Relaxed structures: Cd4Se3S

In Cd4Se3S, every Cd atom was replaced by Mg, Zn or Hg. Each began in the structure of Cd4Se3S, and the atoms and the lattice relaxed within its symmetry.

Cd4Se3S (P-43m), relaxed in PBE+D3(BJ)+U (VASP):
{"group": "P-43m", "cell": {"a": 6.058}, "sites": [["Cd", "4e", 0.2438, 0.2438, 0.2438], ["S", "1a", 0, 0, 0], ["Se", "3c", 0, 0.5, 0.5]]}

Cd4Se3S (P-43m), relaxed in r2SCAN+D4 (VASP):
{"group": "P-43m", "cell": {"a": 6.055}, "sites": [["Cd", "4e", 0.244, 0.244, 0.244], ["S", "1a", 0, 0, 0], ["Se", "3c", 0, 0.5, 0.5]]}

Cd4Se3S (P-43m), relaxed in rev-vdW-DF2 (CP2K):
{"group": "P-43m", "cell": {"a": 6.123}, "sites": [["Cd", "4e", 0.244, 0.244, 0.244], ["S", "1a", 0, 0, 0], ["Se", "3c", 0, 0.5, 0.5]]}

Mg4Se3S (P-43m), relaxed in PBE+D3(BJ)+U (VASP):
{"group": "P-43m", "cell": {"a": 5.838}, "sites": [["Mg", "4e", 0.2431, 0.2431, 0.2431], ["S", "1a", 0, 0, 0], ["Se", "3c", 0, 0.5, 0.5]]}

Mg4Se3S (P-43m), relaxed in rev-vdW-DF2 (CP2K):
{"group": "P-43m", "cell": {"a": 5.945}, "sites": [["Mg", "4e", 0.2437, 0.2437, 0.2437], ["S", "1a", 0, 0, 0], ["Se", "3c", 0, 0.5, 0.5]]}

Zn4Se3S (P-43m), relaxed in PBE+D3(BJ)+U (VASP):
{"group": "P-43m", "cell": {"a": 5.552}, "sites": [["S", "1a", 0, 0, 0], ["Se", "3c", 0, 0.5, 0.5], ["Zn", "4e", 0.2431, 0.2431, 0.2431]]}

Zn4Se3S (P-43m), relaxed in rev-vdW-DF2 (CP2K):
{"group": "P-43m", "cell": {"a": 5.651}, "sites": [["S", "1a", 0, 0, 0], ["Se", "3c", 0, 0.5, 0.5], ["Zn", "4e", 0.2436, 0.2436, 0.2436]]}

Hg4Se3S (P-43m), relaxed in PBE+D3(BJ)+U (VASP):
{"group": "P-43m", "cell": {"a": 6.118}, "sites": [["Hg", "4e", 0.2437, 0.2437, 0.2437], ["S", "1a", 0, 0, 0], ["Se", "3c", 0, 0.5, 0.5]]}

Hg4Se3S (P-43m), relaxed in r2SCAN+D4 (VASP):
{"group": "P-43m", "cell": {"a": 6.104}, "sites": [["Hg", "4e", 0.2438, 0.2438, 0.2438], ["S", "1a", 0, 0, 0], ["Se", "3c", 0, 0.5, 0.5]]}

Hg4Se3S (P-43m), relaxed in rev-vdW-DF2 (CP2K):
{"group": "P-43m", "cell": {"a": 6.193}, "sites": [["Hg", "4e", 0.2436, 0.2436, 0.2436], ["S", "1a", 0, 0, 0], ["Se", "3c", 0, 0.5, 0.5]]}

Hg4Se3S (P-43m), held on the lattice of Cd4Se3S, relaxed in PBEsol (GPAW):
{"group": "P-43m", "cell": {"a": 6.008}, "sites": [["Hg", "4e", 0.2436, 0.2436, 0.2436], ["S", "1a", 0, 0, 0], ["Se", "3c", 0, 0.5, 0.5]]}

Hg4Se3S (P-43m), held on the lattice of Cd4Se3S, relaxed in PBE+D3(BJ)+U (VASP):
{"group": "P-43m", "cell": {"a": 6.058}, "sites": [["Hg", "4e", 0.2436, 0.2436, 0.2436], ["S", "1a", 0, 0, 0], ["Se", "3c", 0, 0.5, 0.5]]}

Hg4Se3S (P-43m), held on the lattice of Cd4Se3S, relaxed in rev-vdW-DF2 (CP2K):
{"group": "P-43m", "cell": {"a": 6.123}, "sites": [["Hg", "4e", 0.2434, 0.2434, 0.2434], ["S", "1a", 0, 0, 0], ["Se", "3c", 0, 0.5, 0.5]]}
